Al8C3Si2Ge (Cm)

Al8C3Si2Ge was derived from Al8C3Si3 (Cm; itself made from Al4C3 by substitution) by replacing 33.3% of the Si by Ge in an ordered pattern.

VASP relaxed the cell in PBE, with PBE PAW potentials (C, Al, Si, Ge_d), a 520 eV cutoff, Gaussian smearing of 0.1 eV. A copy was also relaxed with the machine-learned potential PET-MAD-S 1.6.

Computing times, on virtual CPUs of a shared server
Method | k-points | One run
PBE (VASP) | 10×5×10 | 3 min on 8 CPUs
SCAN (VASP) | 10×5×10 | 6.5 min on 16 CPUs
PET-MAD-S 1.6 | n/a | under 1 s on 1 CPU
One run is the wall time to compute the 14-atom cell from scratch, at fixed geometry with those k-points, plus any analysis of its bands, orbitals and charges, which differs between methods.

A machine-learned potential finds that this structure, once disturbed, distorts and gains at least 14 meV per atom. The density of states is a broadened average over interpolated bands, and can be 20% or more from the value at the Fermi level itself. The formation energy's elemental references include diamond-cubic C.

The crystal is monoclinic (Cm). Its primitive cell in fractional coordinates:
a, b, c = 3.157, 7.546, 9.627 Å; α, β, γ = 96.08°, 99.44°, 90°
C 0.9976 0.9234 0.9953
C 0.8299 0.6248 0.6598
C 0.4704 0.5611 0.9408
Al 0.3563 0.482 0.7127
Al 0.2063 0.1036 0.4126
Al 0.0035 0.4045 0.0071
Al 0.4758 0.0866 0.9516
Al 0.8064 0.8841 0.6127
Al 0.7246 0.5638 0.4491
Al 0.5414 0.802 0.0827
Al 0.9343 0.7 0.8685
Ge 0.1406 0.373 0.2812
Si 0.3426 0.143 0.6853
Si 0.6704 0.848 0.3407

Formation energy (eV/atom): PBE gives 0.131, PET-MAD-S 1.6 gives 0.095
Volume per atom (Å³): PBE gives 16.07, PET-MAD-S 1.6 gives 15.87
Density of states within 0.4 eV of E_F (states/eV per atom): PBE gives 0.19

It has no band gap in PBE.

At 0 K, PET-MAD-S 1.6 finds it unstable against strain. In PBE it is unstable against its elements.